Relaxed structures: Cu2CdSnTe4

A uniaxial stress strained Cu2CdSnTe4 along [100]. Positive strain is tensile. The atoms and the rest of the lattice relaxed, so that the only stress is the imposed one.

Cu2CdSnTe4 (I-42m), relaxed in SOGGA (VASP):
{"group": "I-42m", "cell": {"a": 6.173, "c": 12.218}, "sites": [["Cd", "2a", 0, 0, 0], ["Cu", "4d", 0, 0.5, 0.25], ["Sn", "2b", 0, 0, 0.5], ["Te", "8i", 0.2494, 0.2494, 0.6435]]}

Cu2CdSnTe4 (I-42m), -1.5% uniaxial strain along [100], relaxed in r2SCAN (VASP):
{"group": "I222", "cell": {"a": 6.161, "b": 6.29, "c": 12.447}, "sites": [["Cd", "2a", 0, 0, 0], ["Cu", "4j", 0, 0.5, 0.2506], ["Sn", "2c", 0, 0, 0.5], ["Te", "8k", 0.2481, 0.247, 0.6416]]}

Cu2CdSnTe4 (I-42m), -1.5% uniaxial strain along [100], relaxed in PBEsol (VASP):
{"group": "I222", "cell": {"a": 6.108, "b": 6.236, "c": 12.352}, "sites": [["Cd", "2a", 0, 0, 0], ["Cu", "4j", 0, 0.5, 0.2505], ["Sn", "2c", 0, 0, 0.5], ["Te", "8k", 0.2499, 0.249, 0.643]]}

Cu2CdSnTe4 (I-42m), -1.5% uniaxial strain along [100], relaxed in SOGGA (VASP):
{"group": "I222", "cell": {"a": 6.081, "b": 6.21, "c": 12.292}, "sites": [["Cd", "2a", 0, 0, 0], ["Cu", "4j", 0, 0.5, 0.2506], ["Sn", "2c", 0, 0, 0.5], ["Te", "8k", 0.2499, 0.251, 0.1433]]}

Cu2CdSnTe4 (I-42m), +1.5% uniaxial strain along [100], relaxed in r2SCAN (VASP):
{"group": "I222", "cell": {"a": 6.219, "b": 6.349, "c": 12.306}, "sites": [["Cd", "2a", 0, 0, 0], ["Cu", "4j", 0, 0.5, 0.2504], ["Sn", "2c", 0, 0, 0.5], ["Te", "8k", 0.2477, 0.2468, 0.3581]]}

Cu2CdSnTe4 (I-42m), +1.5% uniaxial strain along [100], relaxed in PBEsol (VASP):
{"group": "I222", "cell": {"a": 6.165, "b": 6.294, "c": 12.207}, "sites": [["Cd", "2a", 0, 0, 0], ["Cu", "4j", 0, 0.5, 0.2504], ["Sn", "2c", 0, 0, 0.5], ["Te", "8k", 0.2496, 0.2487, 0.3566]]}

Cu2CdSnTe4 (I-42m), +1.5% uniaxial strain along [100], relaxed in SOGGA (VASP):
{"group": "I222", "cell": {"a": 6.137, "b": 6.266, "c": 12.147}, "sites": [["Cd", "2a", 0, 0, 0], ["Cu", "4j", 0, 0.5, 0.2505], ["Sn", "2c", 0, 0, 0.5], ["Te", "8k", 0.2498, 0.2487, 0.3564]]}

Cu2CdSnTe4 (I-42m), +3% uniaxial strain along [100], relaxed in r2SCAN (VASP):
{"group": "I222", "cell": {"a": 6.185, "b": 6.443, "c": 12.244}, "sites": [["Cd", "2a", 0, 0, 0], ["Cu", "4j", 0, 0.5, 0.2509], ["Sn", "2c", 0, 0, 0.5], ["Te", "8k", 0.248, 0.2462, 0.3579]]}

Cu2CdSnTe4 (I-42m), +3% uniaxial strain along [100], relaxed in PBEsol (VASP):
{"group": "I222", "cell": {"a": 6.13, "b": 6.387, "c": 12.138}, "sites": [["Cd", "2a", 0, 0, 0], ["Cu", "4j", 0, 0.5, 0.2512], ["Sn", "2c", 0, 0, 0.5], ["Te", "8k", 0.2499, 0.252, 0.8565]]}

Cu2CdSnTe4 (I-42m), +3% uniaxial strain along [100], relaxed in SOGGA (VASP):
{"group": "I222", "cell": {"a": 6.1, "b": 6.359, "c": 12.078}, "sites": [["Cd", "2a", 0, 0, 0], ["Cu", "4j", 0, 0.5, 0.2513], ["Sn", "2c", 0, 0, 0.5], ["Te", "8k", 0.2498, 0.252, 0.8562]]}

Cu2CdSnTe4 (I-42m), +3% uniaxial strain along [100], other dimensions held, relaxed in r2SCAN (VASP):
{"group": "I222", "cell": {"a": 6.255, "b": 6.443, "c": 12.374}, "sites": [["Cd", "2a", 0, 0, 0], ["Cu", "4j", 0, 0.5, 0.2506], ["Sn", "2c", 0, 0, 0.5], ["Te", "8k", 0.2474, 0.2462, 0.3582]]}

Cu2CdSnTe4 (I-42m), +3% uniaxial strain along [100], other dimensions held, relaxed in PBEsol (VASP):
{"group": "I222", "cell": {"a": 6.201, "b": 6.387, "c": 12.278}, "sites": [["Cd", "2a", 0, 0, 0], ["Cu", "4j", 0, 0.5, 0.2507], ["Sn", "2c", 0, 0, 0.5], ["Te", "8k", 0.2495, 0.2481, 0.3567]]}

Cu2CdSnTe4 (I-42m), +3% uniaxial strain along [100], other dimensions held, relaxed in SOGGA (VASP):
{"group": "I222", "cell": {"a": 6.173, "b": 6.359, "c": 12.217}, "sites": [["Cd", "2a", 0, 0, 0], ["Cu", "4j", 0, 0.5, 0.2508], ["Sn", "2c", 0, 0, 0.5], ["Te", "8k", 0.2496, 0.2481, 0.3564]]}
